Relaxed structures: Cu2CdSnS4

In Cu2CdSnS4, one Cu atom in 8 was replaced by Zn, Ag or Pb. All runs used one cell of 32 atoms, in which the atoms and the lattice relaxed.

Zn substituting for Cu in Cu2CdSnS4 (I-42m), 1 in 8, relaxed in r2SCAN (VASP):
{"group": "I-4", "cell": {"a": 7.939, "c": 21.909}, "sites": [["Cd", "8g", 0.2458, 0.7492, 0.1234], ["Cu", "2a", 0, 0, 0], ["Cu", "2b", 0, 0, 0.5], ["Cu", "2c", 0, 0.5, 0.25], ["Cu", "4e", 0, 0, 0.2474], ["Cu", "4f", 0, 0.5, 0.001], ["S", "8g", 0.0053, 0.7492, 0.9461], ["S", "8g", 0.0056, 0.2461, 0.694], ["S", "8g", 0.0059, 0.2511, 0.1953], ["S", "8g", 0.0083, 0.7512, 0.4452], ["Sn", "8g", 0.2455, 0.2477, 0.1238], ["Zn", "2d", 0, 0.5, 0.75]]}

Zn substituting for Cu in Cu2CdSnS4 (I-42m), 1 in 8, relaxed in PBEsol (GPAW):
{"group": "I-4", "cell": {"a": 7.869, "c": 21.804}, "sites": [["Cd", "8g", 0.2463, 0.7497, 0.1236], ["Cu", "2a", 0, 0, 0], ["Cu", "2b", 0, 0, 0.5], ["Cu", "2c", 0, 0.5, 0.25], ["Cu", "4e", 0, 0, 0.2476], ["Cu", "4f", 0, 0.5, 0.0011], ["S", "8g", 0.003, 0.7491, 0.9466], ["S", "8g", 0.0034, 0.2512, 0.1957], ["S", "8g", 0.0039, 0.2452, 0.6942], ["S", "8g", 0.0058, 0.7512, 0.4456], ["Sn", "8g", 0.2451, 0.2476, 0.1237], ["Zn", "2d", 0, 0.5, 0.75]]}

Ag substituting for Cu in Cu2CdSnS4 (I-42m), 1 in 8, relaxed in r2SCAN (VASP):
{"group": "I-4", "cell": {"a": 7.944, "c": 21.897}, "sites": [["Ag", "2d", 0, 0.5, 0.75], ["Cd", "8g", 0.2466, 0.7484, 0.123], ["Cu", "2a", 0, 0, 0], ["Cu", "2b", 0, 0, 0.5], ["Cu", "2c", 0, 0.5, 0.25], ["Cu", "4e", 0, 0, 0.2469], ["Cu", "4f", 0, 0.5, 0.5024], ["S", "8g", 0.0085, 0.2314, 0.6895], ["S", "8g", 0.0087, 0.747, 0.4471], ["S", "8g", 0.0092, 0.2512, 0.1942], ["S", "8g", 0.0101, 0.7516, 0.9444], ["Sn", "8g", 0.2461, 0.7476, 0.3766]]}

Ag substituting for Cu in Cu2CdSnS4 (I-42m), 1 in 8, relaxed in PBEsol (GPAW):
{"group": "I-4", "cell": {"a": 7.876, "c": 21.79}, "sites": [["Ag", "2d", 0, 0.5, 0.75], ["Cd", "8g", 0.2464, 0.7482, 0.1231], ["Cu", "2a", 0, 0, 0], ["Cu", "2b", 0, 0, 0.5], ["Cu", "2c", 0, 0.5, 0.25], ["Cu", "4e", 0, 0, 0.2471], ["Cu", "4f", 0, 0.5, 0.5023], ["S", "8g", 0.0056, 0.2326, 0.6903], ["S", "8g", 0.0065, 0.7474, 0.4475], ["S", "8g", 0.0067, 0.2512, 0.1948], ["S", "8g", 0.0072, 0.7515, 0.9449], ["Sn", "8g", 0.2467, 0.748, 0.3764]]}

Pb substituting for Cu in Cu2CdSnS4 (I-42m), 1 in 8, relaxed in r2SCAN (VASP):
{"group": "I-4", "cell": {"a": 8.021, "c": 22.269}, "sites": [["Cd", "8g", 0.2391, 0.7461, 0.1198], ["Cu", "2a", 0, 0, 0], ["Cu", "2b", 0, 0, 0.5], ["Cu", "2c", 0, 0.5, 0.25], ["Cu", "4e", 0, 0, 0.2449], ["Cu", "4f", 0, 0.5, 0.5047], ["Pb", "2d", 0, 0.5, 0.75], ["S", "8g", 0.0054, 0.252, 0.1945], ["S", "8g", 0.0059, 0.7447, 0.4502], ["S", "8g", 0.0075, 0.2098, 0.6817], ["S", "8g", 0.0082, 0.7528, 0.9448], ["Sn", "8g", 0.2384, 0.2576, 0.1201]]}

Pb substituting for Cu in Cu2CdSnS4 (I-42m), 1 in 8, relaxed in PBEsol (GPAW):
{"group": "I-4", "cell": {"a": 7.943, "c": 22.16}, "sites": [["Cd", "8g", 0.2392, 0.7463, 0.12], ["Cu", "2a", 0, 0, 0], ["Cu", "2b", 0, 0, 0.5], ["Cu", "2c", 0, 0.5, 0.25], ["Cu", "4e", 0, 0, 0.2445], ["Cu", "4f", 0, 0.5, 0.5047], ["Pb", "2d", 0, 0.5, 0.75], ["S", "8g", 0.003, 0.2526, 0.1949], ["S", "8g", 0.0037, 0.745, 0.4505], ["S", "8g", 0.0052, 0.2085, 0.6821], ["S", "8g", 0.0056, 0.7529, 0.9454], ["Sn", "8g", 0.2383, 0.2572, 0.1202]]}
